Crystal record: LiZrPdTl (P-43m)

This crystal was derived from LiZrPdAl (F-43m) by rearranging the Li and Pd atoms into a pattern of space group P-43m, then replacing Al by Tl.

r2SCAN: meta-GGA DFT (VASP), gave the structure
HSE06: hybrid DFT (VASP), at the r2SCAN geometry
PBEsol: plane-wave DFT (VASP), relaxed for itself
MACE-MPA-0: machine-learned potential, relaxed for itself

Computing times, on virtual CPUs of a shared Intel Xeon server
Method | k-points | One run
r2SCAN (VASP) | 5×5×5 | not given
r2SCAN (GPAW) | 5×5×5 | 20 min on 8 CPUs
PBEsol (VASP) | 5×5×5 | not given
r2SCAN+rVV10 (VASP) | 5×5×5 | not given
mBEEF (VASP) | 5×5×5 | not given
HSE06 (VASP) | 6×6×6 | not given
MACE-MPA-0 | n/a | under 1 s on 1 CPU
One run is the wall time to compute the 16-atom cell from scratch, at fixed geometry with those k-points, plus any analysis of its bands, orbitals and charges, which differs between methods. HSE06 (VASP) takes its exact exchange from every second k-point along each axis.

HSE06 tends to make a metal's bands too wide and its moments too large, so a GGA is often nearer to measurement. The density of states is a broadened average over interpolated bands, and can be 20% or more from the value at the Fermi level itself.

Method | Formation energy (eV/atom) | Volume per atom (Å³) | Bulk modulus (GPa) | Density of states within 0.4 eV of E_F (states/eV per atom)
r2SCAN | −0.387 | 17.92 | n/a | 0.31
HSE06 | n/a | n/a | n/a | 0.23
PBEsol | −0.379 | 17.46 | n/a | 0.33
MACE-MPA-0 | −0.327 | 17.96 | 78 | n/a

It has no band gap in r2SCAN, and the states at the Fermi level are mainly Zr d and Pd d. It has none in HSE06 either.

At 0 K, MACE-MPA-0 finds no imaginary vibration at the zone centre.

The crystal is cubic (P-43m). Its primitive cell in extended XYZ format, in Å:
16
Lattice="-6.5935 0 0 0 0 6.5935 0 6.5935 0" pbc="T T T"
Li 0 0 0
Li 0 3.297 3.297
Li -3.297 3.297 0
Li 0 3.297 0
Pd -3.297 0 3.297
Pd -3.297 3.297 3.297
Pd -3.297 0 0
Pd 0 0 3.297
Tl -5.046 1.749 1.547
Tl -5.046 4.844 5.046
Tl -1.547 4.844 1.547
Tl -1.547 1.749 5.046
Zr -1.738 5.035 4.855
Zr -1.738 1.558 1.738
Zr -4.855 1.558 4.855
Zr -4.855 5.035 1.738